Relaxed structures: Zr5C2N3

A uniaxial stress strained Zr5C2N3 along [100]. Positive strain is tensile. Indices refer to the conventional cell of the ordered crystal (C2/m). On the cubic axes of the simpler crystal in which C and N aren't told apart, [100] is of the type <210>. The atoms and the rest of the lattice relaxed, so that the only stress is the imposed one.

Zr5C2N3 (C2/m), -0.75% uniaxial strain along [100], relaxed in r2SCAN (VASP):
{"group": "C2/m", "cell": {"a": 10.302, "b": 4.635, "c": 7.321, "beta": 134.7}, "sites": [["C", "4i", 0.1989, 0.5, 0.298], ["N", "2d", 0, 0.5, 0.5], ["N", "4i", 0.0996, 0, 0.8973], ["Zr", "2c", 0, 0, 0.5], ["Zr", "4i", 0.0999, 0.5, 0.9036], ["Zr", "4i", 0.2021, 0, 0.3034]]}

Zr5C2N3 (C2/m), -0.75% uniaxial strain along [100], relaxed in PBEsol (Quantum ESPRESSO):
{"group": "C2/m", "cell": {"a": 10.212, "b": 4.597, "c": 7.256, "beta": 134.66}, "sites": [["C", "4i", 0.199, 0.5, 0.2984], ["N", "2d", 0, 0.5, 0.5], ["N", "4i", 0.0993, 0, 0.8975], ["Zr", "2c", 0, 0, 0.5], ["Zr", "4i", 0.1, 0.5, 0.9023], ["Zr", "4i", 0.2014, 0, 0.3018]]}

Zr5C2N3 (C2/m), +0.75% uniaxial strain along [100], relaxed in r2SCAN (VASP):
{"group": "C2/m", "cell": {"a": 10.369, "b": 4.624, "c": 7.357, "beta": 134.71}, "sites": [["C", "4i", 0.0991, 0.5, 0.9002], ["N", "2c", 0, 0, 0.5], ["N", "4i", 0.2026, 0, 0.3027], ["Zr", "2d", 0, 0.5, 0.5], ["Zr", "4i", 0.1012, 0, 0.8989], ["Zr", "4i", 0.1957, 0.5, 0.295]]}

Zr5C2N3 (C2/m), +0.75% uniaxial strain along [100], relaxed in PBEsol (Quantum ESPRESSO):
{"group": "C2/m", "cell": {"a": 10.279, "b": 4.587, "c": 7.293, "beta": 134.7}, "sites": [["C", "4i", 0.0995, 0.5, 0.9004], ["N", "2c", 0, 0, 0.5], ["N", "4i", 0.202, 0, 0.3018], ["Zr", "2d", 0, 0.5, 0.5], ["Zr", "4i", 0.1004, 0, 0.8989], ["Zr", "4i", 0.1974, 0.5, 0.2969]]}

Zr5C2N3 (C2/m), +1.5% uniaxial strain along [100], relaxed in r2SCAN (VASP):
{"group": "C2/m", "cell": {"a": 10.351, "b": 4.618, "c": 7.376, "beta": 134.42}, "sites": [["C", "4i", 0.0991, 0.5, 0.9002], ["N", "2c", 0, 0, 0.5], ["N", "4i", 0.2027, 0, 0.3031], ["Zr", "2d", 0, 0.5, 0.5], ["Zr", "4i", 0.1011, 0, 0.8987], ["Zr", "4i", 0.1955, 0.5, 0.2944]]}

Zr5C2N3 (C2/m), +1.5% uniaxial strain along [100], relaxed in PBEsol (Quantum ESPRESSO):
{"group": "C2/m", "cell": {"a": 10.259, "b": 4.582, "c": 7.309, "beta": 134.4}, "sites": [["C", "4i", 0.0995, 0.5, 0.9004], ["N", "2c", 0, 0, 0.5], ["N", "4i", 0.2021, 0, 0.3022], ["Zr", "2d", 0, 0.5, 0.5], ["Zr", "4i", 0.1003, 0, 0.8987], ["Zr", "4i", 0.1972, 0.5, 0.2964]]}

Zr5C2N3 (C2/m), +1.5% uniaxial strain along [100], other dimensions held, relaxed in r2SCAN (VASP):
{"group": "C2/m", "cell": {"a": 10.388, "b": 4.63, "c": 7.395, "beta": 134.57}, "sites": [["C", "4i", 0.0991, 0.5, 0.9002], ["N", "2c", 0, 0, 0.5], ["N", "4i", 0.2028, 0, 0.3031], ["Zr", "2d", 0, 0.5, 0.5], ["Zr", "4i", 0.1012, 0, 0.8986], ["Zr", "4i", 0.1953, 0.5, 0.2943]]}

Zr5C2N3 (C2/m), +1.5% uniaxial strain along [100], other dimensions held, relaxed in PBEsol (Quantum ESPRESSO):
{"group": "C2/m", "cell": {"a": 10.3, "b": 4.592, "c": 7.333, "beta": 134.59}, "sites": [["C", "4i", 0.0994, 0.5, 0.9004], ["N", "2c", 0, 0, 0.5], ["N", "4i", 0.2022, 0, 0.3021], ["Zr", "2d", 0, 0.5, 0.5], ["Zr", "4i", 0.1004, 0, 0.8987], ["Zr", "4i", 0.197, 0.5, 0.2963]]}
